Crystal record: Sr2Co3O5 (Immm)

Sr2Co3O5 was derived from Sr2Cu3O5 (Immm) by replacing Cu by Co.

How was it computed?
We optimised the atoms and lattice with plane-wave PBEsol in VASP, keeping the symmetry. We then ran BEEF-vdW (VASP) on the result. For comparison we relaxed it with the machine-learned potential MACE-MPA-0.

Computing times, on virtual CPUs of a shared Intel Xeon server
Method | k-points | One run
PBEsol (VASP) | 9×9×9 | 3.5 min on 8 CPUs
BEEF-vdW (VASP) | 9×9×9 | 11 min on 4 CPUs
MACE-MPA-0 | n/a | under 1 s on 1 CPU
One run is the wall time to compute the 10-atom cell from scratch, at fixed geometry with those k-points, plus any analysis of its bands, orbitals and charges, which differs between methods.

PBEsol often misses the gap of magnetic compounds like this one. BEEF-vdW is a GGA with nonlocal correlation for dispersion forces, fitted with surface chemistry in mind. The density of states is a broadened average over interpolated bands, and can be 20% or more from the value at the Fermi level itself. The spins were started parallel, and another order may lie lower.

Where are the atoms?
data_Sr2Co3O5
_symmetry_space_group_name_H-M 'Immm'
_symmetry_Int_Tables_number 71
_cell_length_a 3.388
_cell_length_b 3.948
_cell_length_c 17.838
_cell_angle_alpha 90
_cell_angle_beta 90
_cell_angle_gamma 90
loop_
_atom_site_label
_atom_site_fract_x
_atom_site_fract_y
_atom_site_fract_z
O1 0 0.5 0
O2 0 0 0.1043
O3 0 0.5 0.2235
Co1 0 0 0
Co2 0 0 0.2115
Sr1 0 0 0.3955

What does the calculation predict?
Property | Method and value
Formation energy (eV/atom) | PBEsol gives −1.595
Spin moment per atom (μB) | PBEsol gives 0.70, BEEF-vdW gives 0.71
Volume per atom (Å³) | PBEsol gives 11.93, MACE-MPA-0 gives 13.24
Bulk modulus (GPa) | MACE-MPA-0 gives 89
Density of states at E_F (states/eV per atom) | PBEsol gives 0.89, BEEF-vdW gives 0.78

It has no band gap in PBEsol, and the states at the Fermi level are mainly Co d. PBEsol+DMFT in the program w2dynamics has no result, as its moments came out too far above those with which the cell was relaxed.

What is known of its stability?
At 0 K, MACE-MPA-0 finds no imaginary vibration in a supercell of 80 atoms.